Relaxed structures: RbKMg2Bi2

In RbKMg2Bi2, one K atom in 4 was replaced by Ca or Cs. All runs used one cell of 24 atoms, in which the atoms and the lattice relaxed.

RbKMg2Bi2 (P4mm), relaxed in LDA (our DFT code):
{"group": "P4mm", "cell": {"a": 4.831, "c": 8.337}, "sites": [["Bi", "1a", 0, 0, 0.5578], ["Bi", "1b", 0.5, 0.5, 0.1499], ["K", "1b", 0.5, 0.5, 0.6964], ["Mg", "2c", 0, 0.5, 0.3532], ["Rb", "1a", 0, 0, 0.999]]}

RbKMg2Bi2 (P4mm), relaxed in r2SCAN+SOC (our DFT code):
{"group": "P4mm", "cell": {"a": 4.936, "c": 8.61}, "sites": [["Bi", "1a", 0, 0, 0.1564], ["Bi", "1b", 0.5, 0.5, 0.5528], ["K", "1a", 0, 0, 0.6945], ["Mg", "2c", 0, 0.5, 0.3537], ["Rb", "1b", 0.5, 0.5, 0.9983]]}

Ca substituting for K in RbKMg2Bi2 (P4mm), 1 in 4, relaxed in r2SCAN (our DFT code):
{"group": "I4mm", "cell": {"a": 9.83, "c": 17.465}, "sites": [["Bi", "2a", 0, 0, 0.1627], ["Bi", "2a", 0, 0, 0.6706], ["Bi", "4b", 0, 0.5, 0.1704], ["Bi", "8c", 0.2429, 0.2429, 0.4705], ["Ca", "2a", 0, 0, 0.438], ["K", "2a", 0, 0, 0.9029], ["K", "4b", 0, 0.5, 0.4011], ["Mg", "8d", 0, 0.252, 0.0686], ["Mg", "8d", 0, 0.2533, 0.5757], ["Rb", "8c", 0.2429, 0.2429, 0.2512]]}

Ca substituting for K in RbKMg2Bi2 (P4mm), 1 in 4, relaxed in PBEsol (VASP):
{"group": "I4mm", "cell": {"a": 9.77, "c": 17.198}, "sites": [["Bi", "2a", 0, 0, 0.1662], ["Bi", "2a", 0, 0, 0.6728], ["Bi", "4b", 0, 0.5, 0.1727], ["Bi", "8c", 0.2428, 0.2428, 0.469], ["Ca", "2a", 0, 0, 0.4364], ["K", "2a", 0, 0, 0.9026], ["K", "4b", 0, 0.5, 0.4009], ["Mg", "8d", 0, 0.2522, 0.0689], ["Mg", "8d", 0, 0.253, 0.5758], ["Rb", "8c", 0.2441, 0.2441, 0.2503]]}

Ca substituting for K in RbKMg2Bi2 (P4mm), 1 in 4, relaxed in LDA (our DFT code):
{"group": "I4mm", "cell": {"a": 9.638, "c": 16.735}, "sites": [["Bi", "2a", 0, 0, 0.1708], ["Bi", "2a", 0, 0, 0.6747], ["Bi", "4b", 0, 0.5, 0.1743], ["Bi", "8c", 0.2435, 0.2435, 0.4679], ["Ca", "2a", 0, 0, 0.432], ["K", "2a", 0, 0, 0.9009], ["K", "4b", 0, 0.5, 0.4], ["Mg", "8d", 0, 0.2513, 0.0696], ["Mg", "8d", 0, 0.2523, 0.5757], ["Rb", "8c", 0.2457, 0.2457, 0.2504]]}

Ca substituting for K in RbKMg2Bi2 (P4mm), 1 in 4, relaxed in r2SCAN+SOC (our DFT code):
{"group": "I4mm", "cell": {"a": 9.824, "c": 17.492}, "sites": [["Bi", "2a", 0, 0, 0.1627], ["Bi", "2a", 0, 0, 0.6709], ["Bi", "4b", 0, 0.5, 0.1702], ["Bi", "8c", 0.2429, 0.2429, 0.4705], ["Ca", "2a", 0, 0, 0.4374], ["K", "2a", 0, 0, 0.9028], ["K", "4b", 0, 0.5, 0.4013], ["Mg", "8d", 0, 0.2519, 0.0684], ["Mg", "8d", 0, 0.253, 0.5757], ["Rb", "8c", 0.2426, 0.2426, 0.2515]]}

Ca substituting for K in RbKMg2Bi2 (P4mm), 1 in 4, relaxed in HSE06 (our DFT code):
{"group": "I4mm", "cell": {"a": 9.83, "c": 17.597}, "sites": [["Bi", "2a", 0, 0, 0.1603], ["Bi", "2a", 0, 0, 0.6705], ["Bi", "4b", 0, 0.5, 0.1701], ["Bi", "8c", 0.2422, 0.2422, 0.471], ["Ca", "2a", 0, 0, 0.4393], ["K", "2a", 0, 0, 0.9042], ["K", "4b", 0, 0.5, 0.4017], ["Mg", "8d", 0, 0.2531, 0.5762], ["Mg", "8d", 0, 0.2534, 0.0683], ["Rb", "8c", 0.2425, 0.2425, 0.2505]]}

Cs substituting for K in RbKMg2Bi2 (P4mm), 1 in 4, relaxed in r2SCAN (our DFT code):
{"group": "I4mm", "cell": {"a": 9.91, "c": 17.425}, "sites": [["Bi", "2a", 0, 0, 0.1697], ["Bi", "2a", 0, 0, 0.67], ["Bi", "4b", 0, 0.5, 0.171], ["Bi", "8c", 0.248, 0.248, 0.9757], ["Cs", "2a", 0, 0, 0.3915], ["K", "2a", 0, 0, 0.9058], ["K", "4b", 0, 0.5, 0.4057], ["Mg", "8d", 0, 0.2485, 0.0739], ["Mg", "8d", 0, 0.2505, 0.5731], ["Rb", "8c", 0.2485, 0.2485, 0.75]]}

Cs substituting for K in RbKMg2Bi2 (P4mm), 1 in 4, relaxed in PBEsol (VASP):
{"group": "I4mm", "cell": {"a": 9.834, "c": 17.246}, "sites": [["Bi", "2a", 0, 0, 0.1722], ["Bi", "2a", 0, 0, 0.6715], ["Bi", "4b", 0, 0.5, 0.1727], ["Bi", "8c", 0.248, 0.248, 0.9742], ["Cs", "2a", 0, 0, 0.3937], ["K", "2a", 0, 0, 0.9054], ["K", "4b", 0, 0.5, 0.4054], ["Mg", "8d", 0, 0.2484, 0.0741], ["Mg", "8d", 0, 0.2506, 0.5731], ["Rb", "8c", 0.2485, 0.2485, 0.7492]]}

Cs substituting for K in RbKMg2Bi2 (P4mm), 1 in 4, relaxed in LDA (our DFT code):
{"group": "I4mm", "cell": {"a": 9.695, "c": 16.862}, "sites": [["Bi", "2a", 0, 0, 0.1729], ["Bi", "2a", 0, 0, 0.6734], ["Bi", "4b", 0, 0.5, 0.1743], ["Bi", "8c", 0.248, 0.248, 0.9729], ["Cs", "2a", 0, 0, 0.3928], ["K", "2a", 0, 0, 0.9041], ["K", "4b", 0, 0.5, 0.404], ["Mg", "8d", 0, 0.2485, 0.074], ["Mg", "8d", 0, 0.2506, 0.5733], ["Rb", "8c", 0.2489, 0.2489, 0.7501]]}

Cs substituting for K in RbKMg2Bi2 (P4mm), 1 in 4, relaxed in r2SCAN+SOC (our DFT code):
{"group": "I4mm", "cell": {"a": 9.905, "c": 17.457}, "sites": [["Bi", "2a", 0, 0, 0.1697], ["Bi", "2a", 0, 0, 0.6699], ["Bi", "4b", 0, 0.5, 0.171], ["Bi", "8c", 0.2479, 0.2479, 0.9757], ["Cs", "2a", 0, 0, 0.3915], ["K", "2a", 0, 0, 0.9059], ["K", "4b", 0, 0.5, 0.4057], ["Mg", "8d", 0, 0.2485, 0.0739], ["Mg", "8d", 0, 0.2505, 0.5731], ["Rb", "8c", 0.2483, 0.2483, 0.75]]}

Cs substituting for K in RbKMg2Bi2 (P4mm), 1 in 4, relaxed in HSE06 (our DFT code):
{"group": "I4mm", "cell": {"a": 9.904, "c": 17.489}, "sites": [["Bi", "2a", 0, 0, 0.1701], ["Bi", "2a", 0, 0, 0.6693], ["Bi", "4b", 0, 0.5, 0.1706], ["Bi", "8c", 0.2479, 0.2479, 0.9759], ["Cs", "2a", 0, 0, 0.393], ["K", "2a", 0, 0, 0.9066], ["K", "4b", 0, 0.5, 0.4065], ["Mg", "8d", 0, 0.2484, 0.0741], ["Mg", "8d", 0, 0.2506, 0.5729], ["Rb", "8c", 0.2481, 0.2481, 0.7491]]}
